Relaxed structures: Fe3NiB4

In Fe3NiB4, every B atom was replaced by C or P. Each began in the structure of Fe3NiB4, and the atoms and the lattice relaxed within its symmetry.

Fe3NiC4 (Cm), held on the lattice of Fe3NiB4, relaxed in PBE (VASP):
{"group": "Cm", "cell": {"a": 5.765, "b": 5.972, "c": 3.965, "beta": 111.21}, "sites": [["C", "2a", 0.4442, 0.5, 0.1962], ["C", "2a", 0.4803, 0, 0.2193], ["C", "4b", 0.2518, 0.2183, 0.7672], ["Fe", "2a", 0.0908, 0.5, 0.8034], ["Fe", "4b", 0.2468, 0.2087, 0.2709], ["Ni", "2a", 0.4876, 0.5, 0.705]]}
